Relaxed structures: TiAuAl

Films of TiAuAl with (11-20) faces were cut to different thicknesses. Each has the bulk's composition, and bare surfaces. The in-plane lattice was held at the bulk's, and all atoms relaxed.

The (11-20) surface of TiAuAl (P63/mmc), 4.4 Å film, relaxed in r2SCAN:
12
Lattice="5.7537 0 0 0 7.6534 0 0 0 15.2047" pbc="T T F"
Al 1.438 1.412 6.251
Al 4.315 6.241 6.251
Au 4.315 1.436 6.396
Au 1.438 6.217 6.396
Ti 0 3.827 6.91
Ti 2.877 3.827 6.91
Ti 0 0 8.295
Ti 2.877 0 8.295
Au 1.438 2.39 8.808
Au 4.315 5.263 8.808
Al 4.315 2.414 8.954
Al 1.438 5.239 8.954

The (11-20) surface of TiAuAl (P63/mmc), 4.4 Å film, relaxed in PBEsol:
12
Lattice="5.6815 0 0 0 7.6374 0 0 0 15.2047" pbc="T T F"
Al 1.42 1.389 6.255
Al 4.261 6.248 6.255
Au 4.261 1.427 6.411
Au 1.42 6.21 6.411
Ti 0 3.819 6.881
Ti 2.841 3.819 6.881
Ti 0 0 8.324
Ti 2.841 0 8.324
Au 1.42 2.392 8.794
Au 4.261 5.246 8.794
Al 4.261 2.43 8.949
Al 1.42 5.208 8.949

The (11-20) surface of TiAuAl (P63/mmc), 6.6 Å film, relaxed in r2SCAN:
18
Lattice="5.7537 0 0 0 7.6534 0 0 0 17.4094" pbc="T T F"
Al 1.438 1.3 6.337
Al 4.315 6.353 6.337
Au 4.315 1.324 6.474
Au 1.438 6.329 6.474
Ti 0 3.827 6.567
Ti 2.877 3.827 6.567
Ti 0 0 8.705
Ti 2.877 0 8.705
Au 1.438 2.475 8.705
Al 4.315 2.563 8.705
Al 1.438 5.09 8.705
Au 4.315 5.178 8.705
Ti 0 3.827 10.843
Ti 2.877 3.827 10.843
Au 4.315 1.324 10.936
Au 1.438 6.329 10.936
Al 1.438 1.3 11.073
Al 4.315 6.353 11.073

The (11-20) surface of TiAuAl (P63/mmc), 6.6 Å film, relaxed in PBEsol:
18
Lattice="5.6815 0 0 0 7.6374 0 0 0 17.4094" pbc="T T F"
Al 1.42 1.292 6.337
Al 4.261 6.345 6.337
Au 4.261 1.324 6.479
Au 1.42 6.313 6.479
Ti 0 3.819 6.58
Ti 2.841 3.819 6.58
Ti 0 0 8.705
Ti 2.841 0 8.705
Au 1.42 2.468 8.705
Al 4.261 2.554 8.705
Al 1.42 5.084 8.705
Au 4.261 5.169 8.705
Ti 0 3.819 10.83
Ti 2.841 3.819 10.83
Au 4.261 1.324 10.93
Au 1.42 6.313 10.93
Al 1.42 1.292 11.072
Al 4.261 6.345 11.072

The (11-20) surface of TiAuAl (P63/mmc), 8.8 Å film, relaxed in r2SCAN:
24
Lattice="5.7537 0 0 0 7.6534 0 0 0 19.6142" pbc="T T F"
Al 1.438 1.334 6.326
Al 4.315 6.319 6.326
Au 4.315 1.328 6.47
Au 1.438 6.325 6.47
Ti 0 3.827 6.562
Ti 2.877 3.827 6.562
Ti 0 0 8.59
Ti 2.877 0 8.59
Au 1.438 2.52 8.715
Al 4.315 2.58 8.726
Al 1.438 5.074 8.726
Au 4.315 5.134 8.715
Al 1.438 1.247 10.888
Au 4.315 1.307 10.899
Au 1.438 6.346 10.899
Al 4.315 6.406 10.888
Ti 0 3.827 11.024
Ti 2.877 3.827 11.024
Ti 0 0 13.052
Ti 2.877 0 13.052
Au 1.438 2.498 13.144
Au 4.315 5.155 13.144
Al 4.315 2.493 13.288
Al 1.438 5.161 13.288

The (11-20) surface of TiAuAl (P63/mmc), 8.8 Å film, relaxed in PBEsol:
24
Lattice="5.6815 0 0 0 7.6374 0 0 0 19.6142" pbc="T T F"
Al 1.42 1.323 6.33
Al 4.261 6.315 6.33
Au 4.261 1.328 6.474
Au 1.42 6.309 6.474
Ti 0 3.819 6.572
Ti 2.841 3.819 6.572
Ti 0 0 8.6
Ti 2.841 0 8.6
Au 1.42 2.514 8.716
Al 4.261 2.57 8.724
Al 1.42 5.067 8.724
Au 4.261 5.123 8.716
Al 1.42 1.248 10.89
Au 4.261 1.305 10.898
Au 1.42 6.333 10.898
Al 4.261 6.389 10.89
Ti 0 3.819 11.015
Ti 2.841 3.819 11.015
Ti 0 0 13.042
Ti 2.841 0 13.042
Au 1.42 2.491 13.141
Au 4.261 5.147 13.141
Al 4.261 2.496 13.284
Al 1.42 5.141 13.284
